Relaxed structures: LuTiO3Cl

Films of LuTiO3Cl with (100) faces were cut to different thicknesses. Each has the bulk's composition, and bare surfaces. Indices refer to the conventional cell of the ordered crystal (C2/m). The in-plane lattice was held at the bulk's, and all atoms relaxed.

The (100) surface of LuTiO3Cl (C2/m), 4.8 Å film, relaxed in PBE (VASP):
12
Lattice="9.62 0 0 0 3.839 0 0 0 17.4068" pbc="T T F"
O 3.434 1.919 7.119
Cl 0.516 0 7.152
O 5.218 0 7.204
Ti 5.402 1.919 7.56
Lu 3.047 0 7.809
O 7.262 1.919 8.076
O 5.079 1.919 9.331
Lu 9.294 0 9.598
Ti 6.938 1.919 9.847
O 7.123 0 10.203
Cl 2.204 0 10.255
O 8.907 1.919 10.288

The (100) surface of LuTiO3Cl (C2/m), 9.5 Å film, relaxed in PBE (VASP):
24
Lattice="9.62 0 0 0 3.839 0 0 0 22.1802" pbc="T T F"
O 3.236 1.919 6.762
Lu 2.581 0 7.206
Cl 0.093 0 7.5
O 4.743 0 7.609
Ti 5.024 1.919 7.836
O 6.855 1.919 7.966
O 4.981 1.919 9.658
Ti 7.07 1.919 9.78
Cl 2.515 0 9.857
O 8.946 1.919 9.98
O 7.213 0 10.284
Lu 9.518 0 10.539
Lu 4.184 1.919 11.641
O 6.488 1.919 11.896
O 4.755 0 12.2
Cl 1.566 1.919 12.323
Ti 6.631 0 12.4
O 8.72 0 12.522
O 6.847 0 14.214
Ti 8.677 0 14.344
O 8.958 1.919 14.572
Cl 3.988 1.919 14.68
Lu 1.5 1.919 14.974
O 0.845 0 15.418

The (100) surface of LuTiO3Cl (C2/m), 14.3 Å film, relaxed in PBE (VASP):
36
Lattice="9.62 0 0 0 3.839 0 0 0 26.9536" pbc="T T F"
Cl 0.541 0 6.117
O 3.577 1.919 6.663
Lu 2.831 0 6.907
O 5.135 0 7.332
Ti 5.319 1.919 7.617
O 7.186 1.919 7.966
O 5.131 1.919 9.444
Cl 2.433 0 9.567
Ti 7.243 1.919 9.737
O 9.099 1.919 10.105
O 7.325 0 10.348
Lu 9.575 0 10.902
Lu 4.128 1.919 11.276
O 6.393 1.919 11.868
O 4.638 0 11.992
Ti 6.508 0 12.337
Cl 1.59 1.919 12.271
O 8.55 0 12.761
O 6.512 0 14.193
Ti 8.553 0 14.617
Cl 3.852 1.919 14.683
O 0.804 0 14.962
O 8.669 1.919 15.086
Lu 1.314 1.919 15.678
Lu 5.487 0 16.051
O 7.736 0 16.606
O 5.962 1.919 16.849
Ti 7.819 1.919 17.216
Cl 3.009 0 17.387
O 0.311 1.919 17.51
O 7.875 1.919 18.987
Ti 0.123 1.919 19.337
O 0.306 0 19.622
Lu 2.611 0 20.046
O 1.865 1.919 20.291
Cl 4.901 0 20.837
